Relaxed structures: Sr2Al2O5

In Sr2Al2O5, every Sr atom was replaced by Ca, Ba or Pb. Each began in the structure of Sr2Al2O5, and the atoms and the lattice relaxed within its symmetry.

Sr2Al2O5 (Immm), unstable to distortion according to a learned potential, relaxed in HSE06 (VASP):
{"group": "Immm", "cell": {"a": 3.737, "b": 6.025, "c": 15.905}, "sites": [["Al", "4i", 0, 0, 0.1057], ["O", "2a", 0, 0, 0], ["O", "8l", 0, 0.2334, 0.1649], ["Sr", "4i", 0, 0, 0.3057]]}

Ca2Al2O5 (Immm), unstable to distortion according to a learned potential, relaxed in PBEsol (VASP):
{"group": "Immm", "cell": {"a": 3.455, "b": 5.748, "c": 15.744}, "sites": [["Al", "4i", 0, 0, 0.1071], ["Ca", "4i", 0, 0, 0.2993], ["O", "2a", 0, 0, 0], ["O", "8l", 0, 0.2422, 0.1692]]}

Ca2Al2O5 (Immm), unstable to distortion according to a learned potential, relaxed in r2SCAN (VASP):
{"group": "Immm", "cell": {"a": 3.482, "b": 5.773, "c": 15.719}, "sites": [["Al", "4i", 0, 0, 0.1068], ["Ca", "4i", 0, 0, 0.3003], ["O", "2a", 0, 0, 0], ["O", "8l", 0, 0.2407, 0.1683]]}

Ba2Al2O5 (Immm), unstable to distortion according to a learned potential, relaxed in PBEsol (VASP):
{"group": "Immm", "cell": {"a": 3.957, "b": 6.26, "c": 16.06}, "sites": [["Al", "4i", 0, 0, 0.1054], ["Ba", "4i", 0, 0, 0.3108], ["O", "2a", 0, 0, 0], ["O", "8l", 0, 0.2281, 0.1635]]}

Ba2Al2O5 (Immm), unstable to distortion according to a learned potential, relaxed in r2SCAN (VASP):
{"group": "Immm", "cell": {"a": 3.991, "b": 6.308, "c": 16.067}, "sites": [["Al", "4i", 0, 0, 0.105], ["Ba", "4i", 0, 0, 0.3122], ["O", "2a", 0, 0, 0], ["O", "8l", 0, 0.2259, 0.1623]]}

Pb2Al2O5 (Immm), unstable to distortion according to a learned potential, relaxed in PBEsol (VASP):
{"group": "Immm", "cell": {"a": 3.92, "b": 6.071, "c": 15.45}, "sites": [["Al", "4i", 0, 0, 0.1092], ["O", "2a", 0, 0, 0], ["O", "8l", 0, 0.2286, 0.1736], ["Pb", "4i", 0, 0, 0.3074]]}

Ca2Al2O5 (Immm), held on the lattice of Sr2Al2O5, relaxed in HSE06 (VASP):
{"group": "Immm", "cell": {"a": 3.736, "b": 6.026, "c": 15.909}, "sites": [["Al", "4i", 0, 0, 0.107], ["Ca", "4i", 0, 0, 0.2994], ["O", "2a", 0, 0, 0], ["O", "8l", 0, 0.2337, 0.1684]]}

Ca2Al2O5 (Immm), held on the lattice of Sr2Al2O5, relaxed in PBEsol (VASP):
{"group": "Immm", "cell": {"a": 3.697, "b": 6.01, "c": 15.921}, "sites": [["Al", "4i", 0, 0, 0.1075], ["Ca", "4i", 0, 0, 0.2986], ["O", "2a", 0, 0, 0], ["O", "8l", 0, 0.2356, 0.1697]]}

Ca2Al2O5 (Immm), held on the lattice of Sr2Al2O5, relaxed in r2SCAN (VASP):
{"group": "Immm", "cell": {"a": 3.721, "b": 6.039, "c": 15.905}, "sites": [["Al", "4i", 0, 0, 0.1072], ["Ca", "4i", 0, 0, 0.2997], ["O", "2a", 0, 0, 0], ["O", "8l", 0, 0.234, 0.1687]]}
